Relaxed structures: HgS

In HgS, every Hg atom was replaced by Zn or Pb. Each began in the structure of HgS, and the atoms and the lattice relaxed within its symmetry.

HgS (R3m), relaxed in PBEsol (VASP):
{"group": "R3m", "cell": {"a": 4.165, "c": 61.188}, "sites": [["Hg", "3a", 0, 0, 0.1111], ["Hg", "3a", 0, 0, 0.2222], ["Hg", "3a", 0, 0, 0.3889], ["Hg", "3a", 0, 0, 0.6111], ["Hg", "3a", 0, 0, 0.8333], ["Hg", "3a", 0, 0, 0], ["S", "3a", 0, 0, 0.0417], ["S", "3a", 0, 0, 0.1528], ["S", "3a", 0, 0, 0.2639], ["S", "3a", 0, 0, 0.4306], ["S", "3a", 0, 0, 0.6528], ["S", "3a", 0, 0, 0.8751]]}

HgS (R3m), relaxed in AM05 (Quantum ESPRESSO):
{"group": "R3m", "cell": {"a": 4.177, "c": 61.349}, "sites": [["Hg", "3a", 0, 0, 0.1111], ["Hg", "3a", 0, 0, 0.2222], ["Hg", "3a", 0, 0, 0.3889], ["Hg", "3a", 0, 0, 0.6111], ["Hg", "3a", 0, 0, 0.8333], ["Hg", "3a", 0, 0, 0], ["S", "3a", 0, 0, 0.0417], ["S", "3a", 0, 0, 0.1528], ["S", "3a", 0, 0, 0.2639], ["S", "3a", 0, 0, 0.4306], ["S", "3a", 0, 0, 0.6528], ["S", "3a", 0, 0, 0.8751]]}

HgS (R3m), relaxed in LDA (SIESTA):
{"group": "R3m", "cell": {"a": 4.132, "c": 60.525}, "sites": [["Hg", "3a", 0, 0, 0.1111], ["Hg", "3a", 0, 0, 0.2222], ["Hg", "3a", 0, 0, 0.3888], ["Hg", "3a", 0, 0, 0.6111], ["Hg", "3a", 0, 0, 0.8332], ["Hg", "3a", 0, 0, 0], ["S", "3a", 0, 0, 0.0418], ["S", "3a", 0, 0, 0.1529], ["S", "3a", 0, 0, 0.264], ["S", "3a", 0, 0, 0.4307], ["S", "3a", 0, 0, 0.6529], ["S", "3a", 0, 0, 0.8751]]}

ZnS (R3m), relaxed in PBEsol (VASP):
{"group": "R3m", "cell": {"a": 3.787, "c": 55.755}, "sites": [["S", "3a", 0, 0, 0.0416], ["S", "3a", 0, 0, 0.1528], ["S", "3a", 0, 0, 0.2639], ["S", "3a", 0, 0, 0.4306], ["S", "3a", 0, 0, 0.6528], ["S", "3a", 0, 0, 0.8751], ["Zn", "3a", 0, 0, 0.1112], ["Zn", "3a", 0, 0, 0.2223], ["Zn", "3a", 0, 0, 0.3889], ["Zn", "3a", 0, 0, 0.6111], ["Zn", "3a", 0, 0, 0.8334], ["Zn", "3a", 0, 0, 0]]}

ZnS (R3m), relaxed in LDA (SIESTA):
{"group": "R3m", "cell": {"a": 3.769, "c": 55.477}, "sites": [["S", "3a", 0, 0, 0.0416], ["S", "3a", 0, 0, 0.1527], ["S", "3a", 0, 0, 0.2639], ["S", "3a", 0, 0, 0.4306], ["S", "3a", 0, 0, 0.6528], ["S", "3a", 0, 0, 0.875], ["Zn", "3a", 0, 0, 0], ["Zn", "3a", 0, 0, 0.1111], ["Zn", "3a", 0, 0, 0.2223], ["Zn", "3a", 0, 0, 0.3889], ["Zn", "3a", 0, 0, 0.6112], ["Zn", "3a", 0, 0, 0.8334]]}

PbS (I4/mmm), relaxed in PBEsol (VASP):
{"group": "I4/mmm", "cell": {"a": 4.186, "c": 5.846}, "sites": [["Pb", "2a", 0, 0, 0], ["S", "2b", 0, 0, 0.5]]}

PbS (I4/mmm), relaxed in AM05 (Quantum ESPRESSO):
{"group": "I4/mmm", "cell": {"a": 4.199, "c": 5.86}, "sites": [["Pb", "2a", 0, 0, 0], ["S", "2b", 0, 0, 0.5]]}

PbS (I4/mmm), relaxed in r2SCAN (VASP):
{"group": "I4/mmm", "cell": {"a": 4.238, "c": 5.919}, "sites": [["Pb", "2a", 0, 0, 0], ["S", "2b", 0, 0, 0.5]]}
